Relaxed structures: In4AlGaPAs5

In In4AlGaPAs5, every Ga atom was replaced by B or Sb. Each began in the structure of In4AlGaPAs5, and the atoms and the lattice relaxed within its symmetry.

In4AlGaPAs5 (Cm), relaxed in revTPSS (VASP):
{"group": "Cm", "cell": {"a": 18.34, "b": 4.195, "c": 8.368, "beta": 103.2}, "sites": [["Al", "2a", 0.4983, 0.5, 0.9925], ["As", "2a", 0.0732, 0.5, 0.0336], ["As", "2a", 0.0732, 0.5, 0.5389], ["As", "2a", 0.2498, 0, 0.3775], ["As", "2a", 0.2518, 0, 0.8738], ["As", "2a", 0.4262, 0.5, 0.2132], ["Ga", "2a", 0.4983, 0.5, 0.5057], ["In", "2a", 0.1612, 0.5, 0.3308], ["In", "2a", 0.1639, 0.5, 0.8311], ["In", "2a", 0.3375, 0, 0.1704], ["In", "2a", 0.3413, 0, 0.6697], ["P", "2a", 0.4255, 0.5, 0.7127]]}

In4AlGaPAs5 (Cm), relaxed in PBEsol+D3(BJ) (SIESTA):
{"group": "Cm", "cell": {"a": 18.141, "b": 4.157, "c": 8.295, "beta": 103.23}, "sites": [["Al", "2a", 0.0016, 0, 0.0076], ["As", "2a", 0.0742, 0, 0.7873], ["As", "2a", 0.2481, 0.5, 0.1266], ["As", "2a", 0.2501, 0.5, 0.6223], ["As", "2a", 0.4264, 0, 0.9658], ["As", "2a", 0.4266, 0, 0.4608], ["Ga", "2a", 0.0021, 0, 0.4946], ["In", "2a", 0.1585, 0.5, 0.3303], ["In", "2a", 0.1628, 0.5, 0.83], ["In", "2a", 0.336, 0, 0.1687], ["In", "2a", 0.3386, 0, 0.6686], ["P", "2a", 0.075, 0, 0.2874]]}

In4AlBPAs5 (Cm), relaxed in PBEsol+D3(BJ) (SIESTA):
{"group": "Cm", "cell": {"a": 17.872, "b": 4.039, "c": 8.056, "beta": 103.0}, "sites": [["Al", "2a", 0.4983, 0.5, 0.9903], ["As", "2a", 0.0575, 0.5, 0.5369], ["As", "2a", 0.0749, 0.5, 0.0282], ["As", "2a", 0.2435, 0, 0.3793], ["As", "2a", 0.2591, 0, 0.8745], ["As", "2a", 0.4338, 0.5, 0.2454], ["B", "2a", 0.4951, 0.5, 0.5084], ["In", "2a", 0.1526, 0.5, 0.338], ["In", "2a", 0.1654, 0.5, 0.8178], ["In", "2a", 0.3397, 0, 0.185], ["In", "2a", 0.3465, 0, 0.6587], ["P", "2a", 0.4335, 0.5, 0.6877]]}

In4AlSbPAs5 (Cm), relaxed in revTPSS (VASP):
{"group": "Cm", "cell": {"a": 19.302, "b": 4.221, "c": 8.582, "beta": 107.97}, "sites": [["Al", "2a", 0.0088, 0, 0.0138], ["As", "2a", 0.071, 0, 0.7941], ["As", "2a", 0.2422, 0.5, 0.6212], ["As", "2a", 0.2573, 0.5, 0.1059], ["As", "2a", 0.4018, 0, 0.4926], ["As", "2a", 0.4344, 0, 0.989], ["In", "2a", 0.1581, 0.5, 0.8132], ["In", "2a", 0.1727, 0.5, 0.2961], ["In", "2a", 0.3266, 0, 0.7095], ["In", "2a", 0.342, 0, 0.1668], ["P", "2a", 0.0973, 0, 0.2678], ["Sb", "2a", 0.4878, 0.5, 0.4801]]}

In4AlSbPAs5 (Cm), relaxed in PBEsol+D3(BJ) (SIESTA):
{"group": "Cm", "cell": {"a": 19.09, "b": 4.19, "c": 8.418, "beta": 107.56}, "sites": [["Al", "2a", 0.0079, 0, 0.0126], ["As", "2a", 0.0711, 0, 0.7912], ["As", "2a", 0.2435, 0.5, 0.6225], ["As", "2a", 0.2559, 0.5, 0.1052], ["As", "2a", 0.4037, 0, 0.494], ["As", "2a", 0.4341, 0, 0.9918], ["In", "2a", 0.1573, 0.5, 0.8116], ["In", "2a", 0.1725, 0.5, 0.2998], ["In", "2a", 0.3277, 0, 0.7096], ["In", "2a", 0.3403, 0, 0.1689], ["P", "2a", 0.0966, 0, 0.2722], ["Sb", "2a", 0.4896, 0.5, 0.4707]]}
